Bi3InSe6 (P21/m)

The starting structure is a calculated one from the Alexandria database (agm006064442).

Method
We optimised the atoms and lattice with plane-wave r2SCAN in our DFT code, keeping the symmetry. For comparison we relaxed it with PBEsol (our DFT code) and the machine-learned potential PET-OMat-S.

Computing times, on virtual CPUs of a shared AMD EPYC server
Method | k-points | One run
r2SCAN (our DFT code) | 2×5×2 | 78 s on 2 CPUs
r2SCAN (VASP) | 2×5×2 | not given
PBEsol (our DFT code) | 2×5×2 | 52 s on 2 CPUs
r2SCAN+D4 (VASP) | 2×5×2 | not given
TASK (VASP) | 2×5×2 | not given
HSE06 (our DFT code) | 1×3×1 | 56 s on 2 CPUs
HSE06 (VASP) | 1×3×1 | not given
PET-OMat-S | n/a | under 1 s on 1 CPU
One run is the wall time to compute the 20-atom cell from scratch, at fixed geometry with those k-points, plus any analysis of its bands, orbitals and charges, which differs between methods. Semilocal runs correct the energies, forces and stresses of HSE06 (our DFT code) and HSE06 (VASP) for a coarse k-mesh, and a single run's time leaves them out.

Structure
The crystal is monoclinic (P21/m). Its primitive cell in POSCAR format:
Bi3InSe6
1.0
12.5139 0 -0.0997
0 4.1641 0
-2.3101 0 12.5229
Se In Bi
12 2 6
Direct
0.0633 0.75 0.3823
0.9367 0.25 0.6177
0.0839 0.75 0.9107
0.9161 0.25 0.0893
0.2257 0.75 0.6996
0.7743 0.25 0.3004
0.5421 0.75 0.1292
0.4579 0.25 0.8708
0.634 0.75 0.5105
0.366 0.25 0.4895
0.7399 0.75 0.8265
0.2601 0.25 0.1735
0.5933 0.75 0.9351
0.4067 0.25 0.0649
0.0819 0.75 0.1244
0.9181 0.25 0.8756
0.4166 0.75 0.6335
0.5834 0.25 0.3665
0.866 0.75 0.4544
0.134 0.25 0.5456

In has 4 Se at 2.50 to 2.71 Å.

Properties
Method | Formation energy (eV/atom) | Bulk modulus (GPa)
r2SCAN | −0.420 | n/a
PBEsol | −0.321 | n/a
PET-OMat-S | −0.347 | 13

The hybrid revM06 in the program VASP has no result, as it failed a test of convergence.

Stability
At 0 K, PBEsol finds almost no stiffness against one strain.